Computed properties of AuMn2Zn (I-4m2)

This crystal was modelled from AuCu2Zn (I-4m2) by replacing Cu by Mn.

We optimised the atoms and lattice with plane-wave r2SCAN, keeping the symmetry. For comparison we relaxed it with PBEsol and the machine-learned potential MACE-MPA-0.

Computing times, on virtual CPUs of a shared Intel Xeon server
Method | k-points | One run
r2SCAN | 14×14×14 | 2.8 min on 6 CPUs
PBEsol | 14×14×14 | 3.3 min on 2 CPUs
r2SCAN+rVV10 | 14×14×14 | 1.9 min on 4 CPUs
MACE-MPA-0 | n/a | under 1 s on 1 CPU
PBEsol+DMFT (w2dynamics) | 16×16×16 | not given
One run is the wall time to compute the 4-atom cell from scratch, at fixed geometry with those k-points, plus any analysis of its bands, orbitals and charges, which differs between methods. DMFT's k-points and times are for primitive cells, which can have fewer atoms, and one run covers its bands and all the iterations of its loop.

r2SCAN tends to overstate a metal's moments. The formation energy's elemental references include antiferromagnetic fcc Mn. The density of states is a broadened average over interpolated bands, and can be 20% or more from the value at the Fermi level itself. Bulk AuMn2Zn was computed with parallel spins. At its relaxed geometry under PBEsol, the lower of two antiparallel starts ends about 195 meV per magnetic atom lower, so the moment, gap and stability given are not the ground state's.

The crystal is tetragonal (I-4m2). Its primitive cell in extended XYZ format, in Å:
4
Lattice="-1.9463 1.9463 4.0624 1.9463 -1.9463 4.0624 1.9463 1.9463 -4.0624" pbc="T T T"
Mn 0 0 0
Mn 1.946 0 2.031
Zn 0 1.946 2.031
Au 0 0 4.062

Property | Method and value
Formation energy (eV/atom) | r2SCAN gives −0.139, PBEsol gives 0.146, MACE-MPA-0 gives 0.037
Spin moment per atom (μB) | r2SCAN gives 2.03, PBEsol gives 1.76
Volume per atom (Å³) | r2SCAN gives 15.39, PBEsol gives 14.26, MACE-MPA-0 gives 14.92
Bulk modulus (GPa) | PBEsol gives 125, MACE-MPA-0 gives 99
Density of states at E_F (states/eV per atom) | r2SCAN gives 0.58, PBEsol gives 0.88
Shear modulus (GPa) | PBEsol gives 48, MACE-MPA-0 gives 38

It has no band gap in r2SCAN. The hybrid HISS in a DFT program has no result, as it relaxes the crystal to another structure. Dynamical mean-field theory (PBEsol+DMFT in w2dynamics; U = 6 eV and J = 0.76 eV on Mn d) describes the paramagnet at 600 K. Such results depend on U and J. The paramagnet is a metal whose carriers scatter strongly off the large moments of Mn, so no mass enhancement is given. It has unscreened d moments of up to 3.6 μB.

At 0 K, r2SCAN finds no imaginary vibration at the zone centre.